Relaxed structures: La3BiSe2

In La3BiSe2, one Se atom in 8 was replaced by S, Te or I. All runs used one cell of 24 atoms, in which the atoms and the lattice relaxed.

La3BiSe2 (P-3m1), relaxed in r2SCAN+D4:
{"group": "P-3m1", "cell": {"a": 4.451, "c": 10.794}, "sites": [["Bi", "1b", 0, 0, 0.5], ["La", "1a", 0, 0, 0], ["La", "2d", "1/3", "2/3", 0.3158], ["Se", "2d", "1/3", "2/3", 0.8425]]}

La3BiSe2 (P-3m1), relaxed in HSE06:
{"group": "P-3m1", "cell": {"a": 4.444, "c": 10.772}, "sites": [["Bi", "1b", 0, 0, 0.5], ["La", "1a", 0, 0, 0], ["La", "2d", "1/3", "2/3", 0.6844], ["Se", "2d", "1/3", "2/3", 0.1578]]}

La3BiSe2 (P-3m1), relaxed in HSE03:
{"group": "P-3m1", "cell": {"a": 4.446, "c": 10.782}, "sites": [["Bi", "1b", 0, 0, 0.5], ["La", "1a", 0, 0, 0], ["La", "2d", "1/3", "2/3", 0.3155], ["Se", "2d", "1/3", "2/3", 0.8423]]}

S substituting for Se in La3BiSe2 (P-3m1), 1 in 8, relaxed in r2SCAN:
{"group": "P3m1", "cell": {"a": 8.903, "c": 10.8}, "sites": [["Bi", "1b", "1/3", "2/3", 0.5049], ["Bi", "3d", 0.3335, 0.1668, 0.4997], ["La", "1a", 0, 0, 0.3152], ["La", "1b", "1/3", "2/3", 0.9984], ["La", "1c", "2/3", "1/3", 0.6843], ["La", "3d", 0.0013, 0.5006, 0.317], ["La", "3d", 0.1627, 0.3253, 0.6881], ["La", "3d", 0.3206, 0.1603, 0.9955], ["S", "1a", 0, 0, 0.8405], ["Se", "1c", "2/3", "1/3", 0.1528], ["Se", "3d", 0.1674, 0.3347, 0.158], ["Se", "3d", 0.5004, 0.0008, 0.8431]]}

S substituting for Se in La3BiSe2 (P-3m1), 1 in 8, relaxed in PBEsol:
{"group": "P3m1", "cell": {"a": 8.768, "c": 10.648}, "sites": [["Bi", "1b", "1/3", "2/3", 0.5047], ["Bi", "3d", 0.3336, 0.1668, 0.4998], ["La", "1a", 0, 0, 0.3137], ["La", "1b", "1/3", "2/3", 0.9988], ["La", "1c", "2/3", "1/3", 0.6861], ["La", "3d", 0.001, 0.5005, 0.3147], ["La", "3d", 0.1628, 0.3256, 0.6898], ["La", "3d", 0.3226, 0.1613, 0.9958], ["S", "1a", 0, 0, 0.8416], ["Se", "1c", "2/3", "1/3", 0.1528], ["Se", "3d", 0.1671, 0.3341, 0.1577], ["Se", "3d", 0.5003, 0.0005, 0.843]]}

S substituting for Se in La3BiSe2 (P-3m1), 1 in 8, relaxed in r2SCAN+D4:
{"group": "P3m1", "cell": {"a": 8.875, "c": 10.765}, "sites": [["Bi", "1b", "1/3", "2/3", 0.5049], ["Bi", "3d", 0.3335, 0.1667, 0.4997], ["La", "1a", 0, 0, 0.315], ["La", "1b", "1/3", "2/3", 0.9984], ["La", "1c", "2/3", "1/3", 0.6845], ["La", "3d", 0.0012, 0.5006, 0.3168], ["La", "3d", 0.1627, 0.3253, 0.6882], ["La", "3d", 0.3206, 0.1603, 0.9955], ["S", "1a", 0, 0, 0.8405], ["Se", "1c", "2/3", "1/3", 0.1527], ["Se", "3d", 0.1674, 0.3348, 0.158], ["Se", "3d", 0.5004, 0.0008, 0.8431]]}

S substituting for Se in La3BiSe2 (P-3m1), 1 in 8, relaxed in HSE06:
{"group": "P3m1", "cell": {"a": 8.861, "c": 10.747}, "sites": [["Bi", "1b", "1/3", "2/3", 0.5057], ["Bi", "3d", 0.3334, 0.1667, 0.4994], ["La", "1a", 0, 0, 0.314], ["La", "1b", "1/3", "2/3", 0.9975], ["La", "1c", "2/3", "1/3", 0.6844], ["La", "3d", 0.0014, 0.5007, 0.3172], ["La", "3d", 0.1619, 0.3238, 0.6889], ["La", "3d", 0.3157, 0.1579, 0.995], ["S", "1a", 0, 0, 0.8383], ["Se", "1c", "2/3", "1/3", 0.1516], ["Se", "3d", 0.1681, 0.3362, 0.1589], ["Se", "3d", 0.5008, 0.0016, 0.8435]]}

Te substituting for Se in La3BiSe2 (P-3m1), 1 in 8, relaxed in r2SCAN:
{"group": "P3m1", "cell": {"a": 8.979, "c": 10.884}, "sites": [["Bi", "1b", "1/3", "2/3", 0.4924], ["Bi", "3d", 0.3329, 0.1664, 0.5003], ["La", "1a", 0, 0, 0.316], ["La", "1b", "1/3", "2/3", 0.0011], ["La", "1c", "2/3", "1/3", 0.6842], ["La", "3d", 0.1717, 0.3434, 0.6782], ["La", "3d", 0.3494, 0.1747, 0.0057], ["La", "3d", 0.5013, 0.0026, 0.3154], ["Se", "1c", "2/3", "1/3", 0.1659], ["Se", "3d", 0.0013, 0.5006, 0.8416], ["Se", "3d", 0.1665, 0.333, 0.1574], ["Te", "1a", 0, 0, 0.8445]]}

Te substituting for Se in La3BiSe2 (P-3m1), 1 in 8, relaxed in PBEsol:
{"group": "P3m1", "cell": {"a": 8.843, "c": 10.722}, "sites": [["Bi", "1b", "1/3", "2/3", 0.4924], ["Bi", "3d", 0.3327, 0.1664, 0.5003], ["La", "1a", 0, 0, 0.3139], ["La", "1b", "1/3", "2/3", 0.0009], ["La", "1c", "2/3", "1/3", 0.6858], ["La", "3d", 0.172, 0.344, 0.6803], ["La", "3d", 0.3473, 0.1736, 0.0055], ["La", "3d", 0.5009, 0.0018, 0.3137], ["Se", "1c", "2/3", "1/3", 0.1652], ["Se", "3d", 0.0005, 0.5002, 0.8422], ["Se", "3d", 0.1666, 0.3331, 0.1574], ["Te", "1a", 0, 0, 0.8436]]}

Te substituting for Se in La3BiSe2 (P-3m1), 1 in 8, relaxed in r2SCAN+D4:
{"group": "P3m1", "cell": {"a": 8.95, "c": 10.848}, "sites": [["Bi", "1b", "1/3", "2/3", 0.4924], ["Bi", "3d", 0.3329, 0.1665, 0.5003], ["La", "1a", 0, 0, 0.3158], ["La", "1b", "1/3", "2/3", 0.0011], ["La", "1c", "2/3", "1/3", 0.6844], ["La", "3d", 0.1717, 0.3434, 0.6784], ["La", "3d", 0.3493, 0.1746, 0.0056], ["La", "3d", 0.5013, 0.0025, 0.3153], ["Se", "1c", "2/3", "1/3", 0.166], ["Se", "3d", 0.0013, 0.5006, 0.8416], ["Se", "3d", 0.1665, 0.333, 0.1574], ["Te", "1a", 0, 0, 0.8446]]}

Te substituting for Se in La3BiSe2 (P-3m1), 1 in 8, relaxed in HSE06:
{"group": "P3m1", "cell": {"a": 8.937, "c": 10.826}, "sites": [["Bi", "1b", "1/3", "2/3", 0.492], ["Bi", "3d", 0.3327, 0.1664, 0.5006], ["La", "1a", 0, 0, 0.3157], ["La", "1b", "1/3", "2/3", 0.0017], ["La", "1c", "2/3", "1/3", 0.6852], ["La", "3d", 0.1716, 0.3433, 0.6783], ["La", "3d", 0.3537, 0.1769, 0.0055], ["La", "3d", 0.5018, 0.0035, 0.3149], ["Se", "1c", "2/3", "1/3", 0.1682], ["Se", "3d", 0.0025, 0.5013, 0.8407], ["Se", "3d", 0.1662, 0.3324, 0.1569], ["Te", "1a", 0, 0, 0.8463]]}

I substituting for Se in La3BiSe2 (P-3m1), 1 in 8, relaxed in r2SCAN:
{"group": "P3m1", "cell": {"a": 8.999, "c": 10.838}, "sites": [["Bi", "1b", "1/3", "2/3", 0.4888], ["Bi", "3d", 0.3318, 0.1659, 0.5018], ["I", "1a", 0, 0, 0.8479], ["La", "1a", 0, 0, 0.3161], ["La", "1b", "1/3", "2/3", 0.9998], ["La", "1c", "2/3", "1/3", 0.6861], ["La", "3d", 0.1756, 0.3513, 0.6764], ["La", "3d", 0.3613, 0.1806, 0.0074], ["La", "3d", 0.5021, 0.0041, 0.3149], ["Se", "1c", "2/3", "1/3", 0.1706], ["Se", "3d", 0.0017, 0.5009, 0.841], ["Se", "3d", 0.1657, 0.3315, 0.1555]]}

I substituting for Se in La3BiSe2 (P-3m1), 1 in 8, relaxed in PBEsol:
{"group": "P3m1", "cell": {"a": 8.863, "c": 10.665}, "sites": [["Bi", "1b", "1/3", "2/3", 0.4898], ["Bi", "3d", 0.3318, 0.1659, 0.5015], ["I", "1a", 0, 0, 0.8459], ["La", "1a", 0, 0, 0.3137], ["La", "1b", "1/3", "2/3", 0], ["La", "1c", "2/3", "1/3", 0.6874], ["La", "3d", 0.1751, 0.3502, 0.6794], ["La", "3d", 0.3558, 0.1779, 0.0066], ["La", "3d", 0.5014, 0.0029, 0.3131], ["Se", "1c", "2/3", "1/3", 0.1682], ["Se", "3d", 0.0007, 0.5004, 0.8417], ["Se", "3d", 0.166, 0.3321, 0.1559]]}

I substituting for Se in La3BiSe2 (P-3m1), 1 in 8, relaxed in r2SCAN+D4:
{"group": "P3m1", "cell": {"a": 8.97, "c": 10.803}, "sites": [["Bi", "1b", "1/3", "2/3", 0.489], ["Bi", "3d", 0.3319, 0.1659, 0.5017], ["I", "1a", 0, 0, 0.8478], ["La", "1a", 0, 0, 0.3159], ["La", "1b", "1/3", "2/3", 0.9998], ["La", "1c", "2/3", "1/3", 0.6862], ["La", "3d", 0.1754, 0.3509, 0.6768], ["La", "3d", 0.3604, 0.1802, 0.0072], ["La", "3d", 0.5019, 0.0039, 0.3147], ["Se", "1c", "2/3", "1/3", 0.1703], ["Se", "3d", 0.0017, 0.5008, 0.841], ["Se", "3d", 0.1658, 0.3315, 0.1555]]}

I substituting for Se in La3BiSe2 (P-3m1), 1 in 8, relaxed in HSE06:
{"group": "P3m1", "cell": {"a": 8.962, "c": 10.779}, "sites": [["Bi", "1b", "1/3", "2/3", 0.4882], ["Bi", "3d", 0.3316, 0.1658, 0.5021], ["I", "1a", 0, 0, 0.8495], ["La", "1a", 0, 0, 0.316], ["La", "1b", "1/3", "2/3", 0.9998], ["La", "1c", "2/3", "1/3", 0.6862], ["La", "3d", 0.176, 0.3519, 0.6765], ["La", "3d", 0.3639, 0.182, 0.0077], ["La", "3d", 0.5025, 0.0049, 0.3144], ["Se", "1c", "2/3", "1/3", 0.172], ["Se", "3d", 0.0019, 0.5009, 0.8404], ["Se", "3d", 0.1655, 0.331, 0.1551]]}

I substituting for Se in La3BiSe2 (P-3m1), 1 in 8, relaxed in HSE03:
{"group": "P3m1", "cell": {"a": 8.967, "c": 10.788}, "sites": [["Bi", "1b", "1/3", "2/3", 0.4884], ["Bi", "3d", 0.3315, 0.1658, 0.502], ["I", "1a", 0, 0, 0.849], ["La", "1a", 0, 0, 0.3158], ["La", "1b", "1/3", "2/3", 0.9997], ["La", "1c", "2/3", "1/3", 0.6862], ["La", "3d", 0.176, 0.3519, 0.6767], ["La", "3d", 0.363, 0.1815, 0.0076], ["La", "3d", 0.5023, 0.0047, 0.3145], ["Se", "1c", "2/3", "1/3", 0.1715], ["Se", "3d", 0.0016, 0.5008, 0.8407], ["Se", "3d", 0.1656, 0.3312, 0.1551]]}
